ZnSn3Te4 (Pm-3m)

This crystal was modelled from SnTe (Fm-3m) by replacing 25% of the Sn by Zn in an ordered pattern.

PBEsol: plane-wave DFT (VASP), gave the structure
PET-MAD-S 1.6: machine-learned potential, relaxed for itself

Computing times, on virtual CPUs of a shared server
Method | k-points | One run
PBEsol (VASP) | 6×6×6 | 2.3 min on 1 CPU
PET-MAD-S 1.6 | n/a | under 1 s on 1 CPU
One run is the wall time to compute the 8-atom cell from scratch, at fixed geometry with those k-points, plus any analysis of its bands, orbitals and charges, which differs between methods.

A machine-learned potential finds that this structure, once disturbed, distorts and gains at least 44 meV per atom. In a related crystal, the density of states within 0.4 eV of E_F still moved on a denser k-mesh. The density of states is a broadened average over interpolated bands, and can be 20% or more from the value at the Fermi level itself.

The crystal is cubic (Pm-3m). Its primitive cell in extended XYZ format, in Å:
8
Lattice="-6.1486 0 0 0 0 6.1486 0 6.1486 0" pbc="T T T"
Zn 0 0 0
Sn 0 3.074 3.074
Sn -3.074 3.074 0
Sn -3.074 0 3.074
Te -3.074 3.074 3.074
Te -3.074 0 0
Te 0 0 3.074
Te 0 3.074 0

Formation energy (eV/atom): PBEsol gives −0.220, PET-MAD-S 1.6 gives −0.234
Volume per atom (Å³): PBEsol gives 29.06, PET-MAD-S 1.6 gives 30.27
Bulk modulus (GPa): PBEsol gives 50, PET-MAD-S 1.6 gives 41
Density of states within 0.4 eV of E_F (states/eV per atom): PBEsol gives 0.20
Shear modulus (GPa): PBEsol gives 28, PET-MAD-S 1.6 gives 23
Debye temperature from elasticity (K): PBEsol gives 219, PET-MAD-S 1.6 gives 203

It has no band gap in PBEsol.

At 0 K, PET-MAD-S 1.6 finds it unstable, with imaginary vibration at the zone centre (down to 70i cm⁻¹).